Computed properties of NbMo5N6 (P-3m1)

NbMo5N6 was modelled from WMo5N6 (P-3m1; itself made from MoN by substitution) by replacing W by Nb.

We optimised the atoms and lattice with plane-wave PBE in Quantum ESPRESSO, keeping the symmetry. For comparison we relaxed it with the machine-learned potential PET-OMat-S.

Computing times, on virtual CPUs of a shared server
Method | k-points | One run
PBE (Quantum ESPRESSO) | 14×14×2 | 1.8 min on 8 CPUs
PET-OMat-S | n/a | under 1 s on 1 CPU
One run is the wall time to compute the 12-atom cell from scratch, at fixed geometry with those k-points, plus any analysis of its bands, orbitals and charges, which differs between methods.

A machine-learned potential finds that this structure, once disturbed, distorts and gains at least 11 meV per atom. The density of states is a broadened average over interpolated bands, and can be 20% or more from the value at the Fermi level itself.

The crystal is trigonal (P-3m1). Its primitive cell in extended XYZ format, in Å:
12
Lattice="0 1.4345 -2.4846 0 1.4345 2.4846 17.128 0 0" pbc="T T T"
N 1.478 1.434 -0.828
N 4.313 1.434 0.828
N 7.149 1.434 -0.828
N 9.979 1.434 0.828
N 12.815 1.434 -0.828
N 15.65 1.434 0.828
Mo 2.894 0 0
Mo 5.728 0 0
Mo 8.564 0 0
Mo 11.4 0 0
Mo 14.234 0 0
Nb 0 0 0

Method | Formation energy (eV/atom) | Volume per atom (Å³) | Bulk modulus (GPa) | Density of states within 0.4 eV of E_F (states/eV per atom)
PBE | −0.517 | 10.17 | n/a | 0.47
PET-OMat-S | −0.559 | 10.22 | 335 | n/a

It has no band gap in PBE, and the states at the Fermi level are mainly Mo d.

At 0 K, PET-OMat-S finds it unstable, with imaginary vibration in a supercell of 48 atoms (down to 131i cm⁻¹).